Relaxed structures: V2ReMoS8

One point defect at a time was put into V2ReMoS8: S vacancy (next to 2 Mo and 1 V); Mo-on-V antisite (site 1 of 2); Mo interstitial. The perfect cell has 24 atoms. Its lattice was held, and the atoms relaxed.

V2ReMoS8 (Pmm2), relaxed in r2SCAN+rVV10:
{"group": "Pmm2", "cell": {"a": 3.142, "b": 12.158, "c": 5.463}, "sites": [["Mo", "1c", 0.5, 0, 0.1647], ["Re", "1b", 0, 0.5, 0.3353], ["S", "2g", 0, 0.1253, 0.3397], ["S", "2g", 0, 0.3766, 0.6708], ["S", "2h", 0.5, 0.1232, 0.8258], ["S", "2h", 0.5, 0.3759, 0.1625], ["V", "1a", 0, 0, 0.6687], ["V", "1d", 0.5, 0.5, 0.8337]]}

V2ReMoS8 (Pmm2), relaxed in rVV10:
{"group": "Pmm2", "cell": {"a": 3.186, "b": 12.175, "c": 5.536}, "sites": [["Mo", "1c", 0.5, 0, 0.1652], ["Re", "1b", 0, 0.5, 0.3354], ["S", "2g", 0, 0.1269, 0.3397], ["S", "2g", 0, 0.3751, 0.671], ["S", "2h", 0.5, 0.1246, 0.8261], ["S", "2h", 0.5, 0.3742, 0.1622], ["V", "1a", 0, 0, 0.6682], ["V", "1d", 0.5, 0.5, 0.8333]]}

A neutral S vacancy (next to 2 Mo and 1 V) in V2ReMoS8 (Pmm2), 24-atom cell, spin-polarized, relaxed in r2SCAN+rVV10:
23
Lattice="-6.2848 0 0 3.1424 0 5.4626 0 12.1584 0" pbc="T T T"
V -4.714 6.084 0.912
V -1.571 6.084 0.912
S -4.716 10.622 0.894
S -1.569 10.622 0.894
S -4.706 1.483 0.983
S -1.579 1.483 0.983
V 0 12.096 1.745
S -3.142 4.58 1.804
S 0 4.58 1.806
S -3.142 7.584 1.803
S 0 7.586 1.804
V -3.142 12.133 1.83
S -3.142 1.525 3.627
Re -3.142 6.085 3.635
Re 0 6.086 3.635
S -3.142 10.637 3.639
S 0 10.731 3.577
Mo -1.565 0.009 4.57
Mo 1.565 0.009 4.57
S -1.569 4.576 4.58
S 1.569 4.576 4.58
S -1.57 7.594 4.58
S 1.57 7.594 4.58

A neutral S vacancy (next to 2 Mo and 1 V) in V2ReMoS8 (Pmm2), 24-atom cell, spin-polarized, relaxed in rVV10:
23
Lattice="-6.3715 0 0 3.1858 0 5.536 0 12.1747 0" pbc="T T T"
V -4.779 6.093 0.926
V -1.593 6.093 0.926
S -4.786 10.64 0.909
S -1.585 10.64 0.909
S -4.779 1.495 0.988
S -1.593 1.495 0.988
S -3.186 4.567 1.827
S 0 4.566 1.829
S -3.186 7.613 1.826
S 0 7.615 1.826
V 0 12.116 1.816
V -3.186 12.147 1.855
S 0 10.688 3.626
S -3.186 1.546 3.673
Re -3.186 6.093 3.683
Re 0 6.095 3.683
S -3.186 10.645 3.689
Mo -1.57 0.019 4.613
Mo 1.57 0.019 4.613
S -1.591 4.56 4.642
S 1.591 4.56 4.642
S -1.592 7.624 4.642
S 1.592 7.624 4.642

A neutral Mo-on-V antisite (site 1 of 2) in V2ReMoS8 (Pmm2), 24-atom cell, relaxed in r2SCAN+rVV10:
{"group": "Amm2", "cell": {"a": 12.158, "b": 6.285, "c": 10.925}, "sites": [["Mo", "2a", 0, 0, 0.1668], ["Mo", "4d", 0, 0.2497, 0.4164], ["Re", "2b", 0.5, 0, 0.3328], ["Re", "2b", 0.5, 0, 0.8328], ["S", "4c", 0.1253, 0, 0.8296], ["S", "4c", 0.1282, 0, 0.333], ["S", "4c", 0.3766, 0, 0.165], ["S", "4c", 0.3766, 0, 0.6651], ["S", "8f", 0.1252, 0.2449, 0.5848], ["S", "8f", 0.3759, 0.2499, 0.9192], ["V", "2a", 0, 0, 0.6665], ["V", "4e", 0.5, 0.25, 0.5835]]}

A neutral Mo-on-V antisite (site 1 of 2) in V2ReMoS8 (Pmm2), 24-atom cell, relaxed in rVV10:
{"group": "Amm2", "cell": {"a": 12.175, "b": 6.372, "c": 11.072}, "sites": [["Mo", "2a", 0, 0, 0.1667], ["Mo", "4d", 0, 0.2497, 0.4163], ["Re", "2b", 0.5, 0, 0.3327], ["Re", "2b", 0.5, 0, 0.8327], ["S", "4c", 0.1268, 0, 0.8296], ["S", "4c", 0.1296, 0, 0.333], ["S", "4c", 0.375, 0, 0.1649], ["S", "4c", 0.3751, 0, 0.665], ["S", "8f", 0.1266, 0.2449, 0.5847], ["S", "8f", 0.3742, 0.2499, 0.9193], ["V", "2a", 0, 0, 0.6665], ["V", "4e", 0.5, 0.25, 0.5837]]}

A neutral Mo interstitial in V2ReMoS8 (Pmm2), 24-atom cell, spin-polarized, relaxed in r2SCAN+rVV10:
25
Lattice="-6.2848 0 0 3.1424 0 5.4626 0 12.1584 0" pbc="T T T"
Mo 0 9.243 0.058
V -4.699 5.965 0.899
V -1.586 5.965 0.899
S -4.711 1.595 0.955
S -1.573 1.595 0.955
S -4.693 10.769 0.966
S -1.591 10.769 0.966
V -3.142 0.113 1.842
S -3.142 4.462 1.786
S 0 4.477 1.798
S -3.142 7.482 1.784
S 0 7.459 1.765
V 0 0.1 1.853
S -3.142 1.623 3.616
S 0 1.627 3.615
Re -3.142 5.971 3.608
Re 0 5.976 3.619
S -3.142 10.712 3.6
S 0 10.705 3.614
Mo -1.559 0.093 4.548
Mo 1.559 0.093 4.548
S -1.565 4.472 4.556
S 1.565 4.472 4.556
S -1.594 7.494 4.574
S 1.594 7.494 4.574

A neutral Mo interstitial in V2ReMoS8 (Pmm2), 24-atom cell, spin-polarized, relaxed in rVV10:
25
Lattice="-6.3715 0 0 3.1858 0 5.536 0 12.1747 0" pbc="T T T"
Mo 0 9.298 0.065
V -4.764 5.97 0.915
V -1.608 5.97 0.915
S -4.782 1.615 0.965
S -1.59 1.615 0.965
S -4.742 10.771 0.99
S -1.63 10.771 0.99
S -3.186 4.446 1.805
S 0 4.464 1.818
S -3.186 7.51 1.805
S 0 7.49 1.777
V -3.186 0.127 1.868
V 0 0.092 1.881
Re -3.186 5.973 3.65
S -3.186 10.707 3.63
S -3.186 1.643 3.673
S 0 1.638 3.666
Re 0 5.986 3.661
S 0 10.691 3.665
Mo -1.58 0.086 4.609
Mo 1.58 0.086 4.609
S -1.584 4.459 4.617
S 1.584 4.459 4.617
S -1.622 7.519 4.638
S 1.622 7.519 4.638
